Crystal record: In9SnBi2 (P4/mmm)

The starting structure is a calculated one from the Alexandria database (agm005857376).

Method
We optimised the atoms and lattice with plane-wave r2SCAN in VASP, keeping the symmetry. For comparison we relaxed it with PBEsol (VASP) and the machine-learned potential PET-MAD-S 1.6.

Computing times, on virtual CPUs of a shared Intel Xeon server
Method | k-points | One run
r2SCAN (VASP) | 7×7×2 | not given
r2SCAN (GPAW) | 7×7×2 | 12 min on 8 CPUs
PBEsol (VASP) | 7×7×2 | not given
PET-MAD-S 1.6 | n/a | under 1 s on 1 CPU
One run is the wall time to compute the 12-atom cell from scratch, at fixed geometry with those k-points, plus any analysis of its bands, orbitals and charges, which differs between methods.

The density of states is a broadened average over interpolated bands, and can be 20% or more from the value at the Fermi level itself. The k-mesh alone can make changes of about 3% in the density of states, so its trend here is hardly resolved.

Structure
The crystal is tetragonal (P4/mmm). Its primitive cell in extended XYZ format, in Å:
12
Lattice="-4.5883 0 0 0 -4.5883 0 0 0 15.8477" pbc="T T T"
In 0 0 0
In 0 -2.294 7.924
In -2.294 0 7.924
In 0 0 5.172
In 0 0 10.676
In 0 -2.294 2.536
In 0 -2.294 13.312
In -2.294 0 2.536
In -2.294 0 13.312
Sn -2.294 -2.294 0
Bi -2.294 -2.294 5.3
Bi -2.294 -2.294 10.548

Properties
Formation energy (eV/atom): r2SCAN gives 0.054, PBEsol gives 0.014, PET-MAD-S 1.6 gives 0.045
Volume per atom (Å³): r2SCAN gives 27.80, PBEsol gives 26.84, PET-MAD-S 1.6 gives 27.28
Density of states within 0.4 eV of E_F (states/eV per atom): r2SCAN gives 0.48, PBEsol gives 0.50

It has no band gap in r2SCAN, and the states at the Fermi level are mainly In p and In s. r2SCAN-L in the program VASP has no result, as it failed a test of convergence.

Stability
At 0 K, PET-MAD-S 1.6 finds it unstable, with imaginary vibration at the zone centre (down to 45i cm⁻¹). In r2SCAN it is unstable against its elements.